Relaxed structures: Ga2AsBi

A uniaxial stress strained Ga2AsBi along [1-100]. Positive strain is tensile. Indices refer to the conventional cell of the ordered crystal (P3m1). The atoms and the rest of the lattice relaxed, so that the only stress is the imposed one.

Ga2AsBi (P3m1), -2% uniaxial strain along [1-100], relaxed in PBE (GPAW):
{"group": "Cm", "cell": {"a": 7.302, "b": 4.335, "c": 7.128, "beta": 90.02}, "sites": [["As", "2a", 0.33, 0, 0.3749], ["Bi", "2a", 0.171, 0.5, 0.8707], ["Ga", "2a", 0.1655, 0.5, 0.4803], ["Ga", "2a", 0.3335, 0, 0.0221]]}

Ga2AsBi (P3m1), -1% uniaxial strain along [1-100], relaxed in PBE (GPAW):
{"group": "Cm", "cell": {"a": 7.376, "b": 4.319, "c": 7.119, "beta": 90.03}, "sites": [["As", "2a", 0.3318, 0, 0.3751], ["Bi", "2a", 0.1688, 0.5, 0.8711], ["Ga", "2a", 0.1662, 0.5, 0.4801], ["Ga", "2a", 0.3332, 0, 0.0217]]}

Ga2AsBi (P3m1), +1% uniaxial strain along [1-100], relaxed in PBE (GPAW):
{"group": "Cm", "cell": {"a": 7.525, "b": 4.282, "c": 7.102, "beta": 90.07}, "sites": [["As", "2a", 0.1653, 0.5, 0.3754], ["Bi", "2a", 0.3353, 0, 0.8718], ["Ga", "2a", 0.1663, 0.5, 0.021], ["Ga", "2a", 0.3331, 0, 0.4797]]}

Ga2AsBi (P3m1), +2% uniaxial strain along [1-100], relaxed in PBE (GPAW):
{"group": "Cm", "cell": {"a": 7.6, "b": 4.27, "c": 7.092, "beta": 90.02}, "sites": [["As", "2a", 0.1637, 0.5, 0.3756], ["Bi", "2a", 0.3375, 0, 0.8723], ["Ga", "2a", 0.1668, 0.5, 0.0206], ["Ga", "2a", 0.332, 0, 0.4795]]}

Ga2AsBi (P3m1), +2% uniaxial strain along [1-100], other dimensions held, relaxed in PBE (GPAW):
{"group": "Cm", "cell": {"a": 7.6, "b": 4.302, "c": 7.111, "beta": 90.0}, "sites": [["As", "2a", 0.1646, 0.5, 0.6246], ["Bi", "2a", 0.3363, 0, 0.1274], ["Ga", "2a", 0.1665, 0.5, 0.9795], ["Ga", "2a", 0.3325, 0, 0.5205]]}
